Crystal record: Mn2PBr (R3m)

This crystal was derived from Cu2PBr (R3m; itself made from CdS by substitution) by replacing Cu by Mn.

Method
The geometry is from PBE (VASP, 500 eV cutoff) under symmetry constraints.

Computing times, on virtual CPUs of a shared server
Method | k-points | One run
PBE (VASP) | 12×12×12 | 2.5 min on 6 CPUs
One run is the wall time to compute the 4-atom cell from scratch, at fixed geometry with those k-points, plus any analysis of its bands, orbitals and charges, which differs between methods.

A machine-learned potential finds that this structure, once disturbed, distorts and gains at least 54 meV per atom. The density of states is a broadened average over interpolated bands, and can be 20% or more from the value at the Fermi level itself. The formation energy's elemental references include the Br2 molecule, antiferromagnetic fcc Mn and orthorhombic P. The Fermi velocity is from interpolated bands, which at times puts it 10 to 20% too low. Bulk Mn2PBr was computed with parallel spins. At its relaxed geometry under PBE, the lower of two antiparallel starts ends about 135 meV per magnetic atom lower, so the moment, gap and stability given are not the ground state's.

Structure
data_Mn2PBr
_symmetry_space_group_name_H-M 'R3m'
_symmetry_Int_Tables_number 160
_cell_length_a 4.028
_cell_length_b 4.028
_cell_length_c 21.624
_cell_angle_alpha 90
_cell_angle_beta 90
_cell_angle_gamma 120
loop_
_atom_site_label
_atom_site_fract_x
_atom_site_fract_y
_atom_site_fract_z
P1 0 0 0.3717
Mn1 0 0 0.0234
Mn2 0 0 0.4808
Br1 0 0 0.8741

Properties
Property | PBE
Formation energy (eV/atom) | −0.066
Spin moment per atom (μB) | 2.25
Volume per atom (Å³) | 25.32
Density of states at E_F (states/eV per atom) | 0.74
Mean Fermi velocity (10⁵ m/s) | 1.9

It has no band gap in PBE, and the states at the Fermi level are mainly Mn d. In GPAW, PBE gives a formation energy of −0.026 eV/atom. The machine-learned potential SevenNet-l3i5 has no result, as it relaxes the crystal to another structure.